Relaxed structures: Sn2S3Se

One point defect at a time was put into Sn2S3Se: Se interstitial; Sn interstitial; H interstitial. The perfect cell has 24 atoms. Its lattice was held, and the atoms relaxed.

A neutral Se interstitial in Sn2S3Se (Ima2), 24-atom cell, relaxed in PBE (VASP):
25
Lattice="0 0 -7.4899 -7.616 0 0 0 10.6517 0" pbc="T T T"
Se -2.09 5.263 -7.463
Sn -5.568 7.966 -7.477
S -5.545 10.561 -7.457
S -1.803 10.579 -7.448
Se -5.816 5.176 -7.306
S -3.761 2.391 -5.65
S -7.414 8.025 -5.678
Sn -7.481 10.6 -5.688
S -0.103 2.525 -5.644
S -3.831 7.915 -5.573
Sn -3.716 10.491 -5.638
Se -2.74 4.959 -4.243
Sn -1.92 2.403 -3.736
Sn -5.69 7.93 -3.676
Se -1.796 10.412 -3.699
Se -5.622 10.637 -3.694
S -5.963 5.321 -3.582
S -1.399 6.513 -3.588
S -0.174 2.806 -1.922
S -3.84 7.724 -1.866
S -3.775 2.445 -1.842
Sn -4.081 5.047 -1.837
Sn -0.084 5.452 -1.713
S -7.415 8.087 -1.735
Sn -1.936 2.512 -0.008

A neutral Sn interstitial in Sn2S3Se (Ima2), 24-atom cell, relaxed in PBE (VASP):
25
Lattice="0 0 -7.4899 -7.616 0 0 0 10.6517 0" pbc="T T T"
S -5.712 10.579 -7.482
S -1.904 10.589 -7.465
Se -5.712 5.081 -7.353
Se -1.904 5.259 -7.417
S -3.744 2.565 -5.689
S -0.064 2.565 -5.689
Sn -7.577 10.644 -5.693
Sn -3.847 10.644 -5.693
S -7.557 7.912 -5.625
S -3.867 7.912 -5.625
Sn -1.904 2.598 -3.796
Sn -1.904 7.809 -3.79
Sn -5.712 7.869 -3.751
S -1.904 5.173 -3.699
S -5.712 5.276 -3.682
Se -5.712 10.582 -3.686
Se -1.904 10.56 -3.671
S -3.738 2.557 -1.888
S -0.07 2.557 -1.888
S -7.572 7.826 -1.905
S -3.852 7.826 -1.905
Sn -7.561 5.122 -1.809
Sn -3.863 5.122 -1.809
Sn -1.904 2.534 -0.038
Sn -5.712 7.891 -0.019

A neutral H interstitial in Sn2S3Se (Ima2), 24-atom cell, relaxed in PBE (VASP):
25
Lattice="0 0 -7.4899 -7.616 0 0 0 10.6517 0" pbc="T T T"
S -1.902 0.036 -7.481
Se -1.886 5.349 -7.457
S -5.712 10.495 -7.457
Se -5.676 5.197 -7.444
Sn -0.003 0.208 -5.662
S -3.738 2.577 -5.66
S -0.082 2.723 -5.662
H -0.533 6.747 -5.664
Sn -3.788 10.611 -5.661
S -7.492 7.947 -5.627
S -3.864 7.98 -5.649
Sn -1.925 2.653 -3.769
S -5.679 5.314 -3.73
S -1.873 5.254 -3.724
Sn -5.612 7.897 -3.711
Se -5.702 10.612 -3.713
Se -1.895 10.578 -3.709
S -3.745 2.671 -1.92
S -0.091 2.66 -1.914
Sn -7.585 5.259 -1.908
Sn -3.785 5.273 -1.923
S -7.475 7.879 -1.9
S -3.791 7.907 -1.9
Sn -5.622 7.897 -0.067
Sn -1.934 2.636 -0.046
